Relaxed structures: W2CrO9

In W2CrO9, every Cr atom was replaced by S, Se, Te or Re. Each began in the structure of W2CrO9, and the atoms and the lattice relaxed within its symmetry.

W2SeO9 (Cmmm), held on the lattice of W2CrO9, relaxed in PBE (VASP):
{"group": "Cmmm", "cell": {"a": 7.435, "b": 12.454, "c": 3.791}, "sites": [["O", "2c", 0, 0.5, 0.5], ["O", "4f", 0.25, 0.25, 0.5], ["O", "4i", 0, 0.2107, 0], ["O", "8p", 0.179, 0.3988, 0], ["Se", "2b", 0, 0.5, 0], ["W", "4e", 0.25, 0.25, 0]]}
